Relaxed structures: ZrTi3N4

A uniaxial stress strained ZrTi3N4 along [100]. Positive strain is tensile. Indices refer to the conventional cell of the ordered crystal (Cmmm). On the cubic axes of the simpler crystal in which Ti and Zr aren't told apart, [100] is of the type <110>. The atoms and the rest of the lattice relaxed, so that the only stress is the imposed one.

ZrTi3N4 (Cmmm), relaxed in r2SCAN (VASP):
{"group": "Cmmm", "cell": {"a": 6.154, "b": 12.286, "c": 4.344}, "sites": [["N", "4e", 0.25, 0.25, 0], ["N", "4g", 0.2375, 0, 0], ["N", "4j", 0, 0.1266, 0.5], ["N", "4j", 0, 0.3764, 0.5], ["Ti", "4f", 0.25, 0.25, 0.5], ["Ti", "4h", 0.2365, 0, 0.5], ["Ti", "4i", 0, 0.1222, 0], ["Zr", "4i", 0, 0.3739, 0]]}

ZrTi3N4 (Cmmm), relaxed in PBE (Quantum ESPRESSO):
{"group": "Cmmm", "cell": {"a": 6.164, "b": 12.304, "c": 4.352}, "sites": [["N", "4e", 0.25, 0.25, 0], ["N", "4g", 0.2371, 0, 0], ["N", "4j", 0, 0.1264, 0.5], ["N", "4j", 0, 0.3762, 0.5], ["Ti", "4f", 0.25, 0.25, 0.5], ["Ti", "4h", 0.2369, 0, 0.5], ["Ti", "4i", 0, 0.1224, 0], ["Zr", "4i", 0, 0.3741, 0]]}

ZrTi3N4 (Cmmm), +1% uniaxial strain along [100], relaxed in r2SCAN (VASP):
{"group": "Cmmm", "cell": {"a": 6.215, "b": 12.244, "c": 4.339}, "sites": [["N", "4e", 0.25, 0.25, 0], ["N", "4g", 0.2377, 0, 0], ["N", "4j", 0, 0.1266, 0.5], ["N", "4j", 0, 0.3763, 0.5], ["Ti", "4f", 0.25, 0.25, 0.5], ["Ti", "4h", 0.2356, 0, 0.5], ["Ti", "4i", 0, 0.1218, 0], ["Zr", "4i", 0, 0.3737, 0]]}

ZrTi3N4 (Cmmm), +1% uniaxial strain along [100], relaxed in PBE (Quantum ESPRESSO):
{"group": "Cmmm", "cell": {"a": 6.225, "b": 12.262, "c": 4.347}, "sites": [["N", "4e", 0.25, 0.25, 0], ["N", "4g", 0.2373, 0, 0], ["N", "4j", 0, 0.1264, 0.5], ["N", "4j", 0, 0.3762, 0.5], ["Ti", "4f", 0.25, 0.25, 0.5], ["Ti", "4h", 0.2359, 0, 0.5], ["Ti", "4i", 0, 0.122, 0], ["Zr", "4i", 0, 0.3738, 0]]}

ZrTi3N4 (Cmmm), +2% uniaxial strain along [100], relaxed in r2SCAN (VASP):
{"group": "Cmmm", "cell": {"a": 6.277, "b": 12.206, "c": 4.333}, "sites": [["N", "4e", 0.25, 0.25, 0], ["N", "4g", 0.2379, 0, 0], ["N", "4j", 0, 0.1267, 0.5], ["N", "4j", 0, 0.3763, 0.5], ["Ti", "4f", 0.25, 0.25, 0.5], ["Ti", "4h", 0.2345, 0, 0.5], ["Ti", "4i", 0, 0.1214, 0], ["Zr", "4i", 0, 0.3734, 0]]}

ZrTi3N4 (Cmmm), +2% uniaxial strain along [100], relaxed in PBE (Quantum ESPRESSO):
{"group": "Cmmm", "cell": {"a": 6.287, "b": 12.223, "c": 4.341}, "sites": [["N", "4e", 0.25, 0.25, 0], ["N", "4g", 0.2375, 0, 0], ["N", "4j", 0, 0.1265, 0.5], ["N", "4j", 0, 0.3762, 0.5], ["Ti", "4f", 0.25, 0.25, 0.5], ["Ti", "4h", 0.2349, 0, 0.5], ["Ti", "4i", 0, 0.1216, 0], ["Zr", "4i", 0, 0.3735, 0]]}

ZrTi3N4 (Cmmm), +3% uniaxial strain along [100], relaxed in r2SCAN (VASP):
{"group": "Cmmm", "cell": {"a": 6.338, "b": 12.171, "c": 4.326}, "sites": [["N", "4e", 0.25, 0.25, 0], ["N", "4g", 0.2382, 0, 0], ["N", "4j", 0, 0.1268, 0.5], ["N", "4j", 0, 0.3763, 0.5], ["Ti", "4f", 0.25, 0.25, 0.5], ["Ti", "4h", 0.2333, 0, 0.5], ["Ti", "4i", 0, 0.121, 0], ["Zr", "4i", 0, 0.3731, 0]]}

ZrTi3N4 (Cmmm), +3% uniaxial strain along [100], relaxed in PBE (Quantum ESPRESSO):
{"group": "Cmmm", "cell": {"a": 6.349, "b": 12.188, "c": 4.334}, "sites": [["N", "4e", 0.25, 0.25, 0], ["N", "4g", 0.2378, 0, 0], ["N", "4j", 0, 0.1266, 0.5], ["N", "4j", 0, 0.3762, 0.5], ["Ti", "4f", 0.25, 0.25, 0.5], ["Ti", "4h", 0.2336, 0, 0.5], ["Ti", "4i", 0, 0.1212, 0], ["Zr", "4i", 0, 0.3732, 0]]}

ZrTi3N4 (Cmmm), +3% uniaxial strain along [100], other dimensions held, relaxed in r2SCAN (VASP):
{"group": "Cmmm", "cell": {"a": 6.338, "b": 12.286, "c": 4.345}, "sites": [["N", "4e", 0.25, 0.25, 0], ["N", "4g", 0.2387, 0, 0], ["N", "4j", 0, 0.1267, 0.5], ["N", "4j", 0, 0.3761, 0.5], ["Ti", "4f", 0.25, 0.25, 0.5], ["Ti", "4h", 0.2331, 0, 0.5], ["Ti", "4i", 0, 0.1206, 0], ["Zr", "4i", 0, 0.373, 0]]}

ZrTi3N4 (Cmmm), +3% uniaxial strain along [100], other dimensions held, relaxed in PBE (Quantum ESPRESSO):
{"group": "Cmmm", "cell": {"a": 6.349, "b": 12.303, "c": 4.352}, "sites": [["N", "4e", 0.25, 0.25, 0], ["N", "4g", 0.2382, 0, 0], ["N", "4j", 0, 0.1265, 0.5], ["N", "4j", 0, 0.376, 0.5], ["Ti", "4f", 0.25, 0.25, 0.5], ["Ti", "4h", 0.2333, 0, 0.5], ["Ti", "4i", 0, 0.1209, 0], ["Zr", "4i", 0, 0.3731, 0]]}
